Magnetic moments of Ca2CoTe3O9 (P-1)

The starting structure is that of Sr2CoSe3O9 (P-1), with Sr replaced by Ca, and Se replaced by Te.

Method
VASP relaxed the atoms and the lattice in PBE+U, with PBE PAW potentials (O, Ca_pv, Co, Te), a 520 eV cutoff, Gaussian smearing of 0.05 eV, U = 3.32 eV on Co d and 3×3×3 k-points along the computed cell's own vectors. r2SCAN was run once at that geometry, with no U, from the same starting spins. The spins are collinear and spin–orbit coupling is left out, so no moment has an orbital part. An atom's moment is the part within a sphere round it, so the atoms' moments needn't add up to the cell's. In a test, such moments on V to Ni lay typically 0.2 to 0.4 μB from measured ordered moments. In a test, a search of spin orders like the one below ended with antiparallel spins for three in four known antiferromagnets, and with parallel ones for seven in eight ferromagnets.

Computing times, on virtual CPUs of a shared Intel Xeon server
Method | k-points | Work | Runs | Total CPU time
PBE+U (VASP) | 3×3×3 | 1 cell of 30 atoms, relaxed | 6 | 8.6 h
r2SCAN (VASP) | 3×3×3 | 1 cell of 30 atoms, fixed geometry | 1 | 1.7 h
A total includes any relaxation, mostly from another method's geometry, and further runs for band edges, spin states, other properties or references, whose cells and meshes can differ.

The atoms moved far, or the cell changed much in shape, as it relaxed. So its bonds may not be those of the starting structure. The PBE+U formation energy is against the pure elements, each relaxed by the same method but with no U on Co. It includes the fitted corrections of Wang et al. (2021) that the Materials Project uses: −0.687 eV for each O and −1.638 eV for each Co. In a test on known compounds, such values lay typically 0.05 eV per atom from measured enthalpies, and over 0.18 in one case of ten. It doesn't show whether the crystal is stable against other compounds.

Results
Net spin moment of the 30-atom cell: PBE+U gives 0.00 μB, r2SCAN gives 0.00 μB
Formation energy: PBE+U gives −2.046 eV/atom
Volume: PBE+U gives 16.25 Å³ per atom

In PBE+U the state given has antiparallel spins that cancel, and a gap at the computed k-points. Its spins started with sizes of 4 μB on Co. The crystal was first relaxed from a start with parallel spins, and one other pattern of signs was then tried at that geometry. That lay 1 meV per atom of Co below the first state, so it was relaxed in its turn and is the one given. The first had parallel spins, with a net moment of 6.00 μB for this cell. So small a difference leaves the true order open. The relaxation kept the symmetry of the atoms and their starting spins. Any distortions of under 0.02 Å were then averaged out.

Structure
The crystal is triclinic (P-1). Its 30-atom cell in fractional coordinates:
a, b, c = 7.504, 8.008, 8.636 Å; α, β, γ = 104.91°, 100.81°, 94.92°
O 0.1972 0.6165 0.3501
O 0.8028 0.3835 0.6499
O 0.1685 0.3947 0.5617
O 0.8315 0.6053 0.4383
O 0.4834 0.666 0.651
O 0.5166 0.334 0.349
O 0.0024 0.8546 0.1857
O 0.9976 0.1454 0.8143
O 0.1561 0.5832 0.9577
O 0.8439 0.4168 0.0423
O 0.8513 0.7551 0.848
O 0.1487 0.2449 0.152
O 0.3762 0.9074 0.2003
O 0.6238 0.0926 0.7997
O 0.7261 0.9791 0.4114
O 0.377 0.3377 0.8734
O 0.623 0.6623 0.1266
O 0.2739 0.0209 0.5886
Ca 0.6411 0.5154 0.8422
Ca 0.3589 0.4846 0.1578
Ca 0.7332 0.8622 0.6284
Ca 0.2668 0.1378 0.3716
Co 0.0682 0.3694 0.7612
Co 0.9318 0.6306 0.2388
Te 0.2262 0.6395 0.5771
Te 0.9082 0.1865 0.0133
Te 0.3738 0.0907 0.8144
Te 0.6262 0.9093 0.1856
Te 0.0918 0.8135 0.9867
Te 0.7738 0.3605 0.4229

Spin moments in μB, in the same order of atoms:
PBE+U: −0.03 0.03 0.03 −0.03 0.00 0.00 −0.02 0.02 0.03 −0.03 0.00 0.00 0.00 0.00 0.00 0.02 −0.02 0.00 0.00 0.00 0.00 0.00 2.72 −2.72 0.00 0.00 0.00 0.00 0.00 0.00
r2SCAN: −0.04 0.04 0.04 −0.04 0.00 0.00 −0.04 0.04 0.04 −0.04 0.00 0.00 0.00 0.00 0.00 0.02 −0.02 0.00 0.00 0.00 0.00 0.00 2.67 −2.67 0.00 0.00 0.00 0.00 0.00 0.00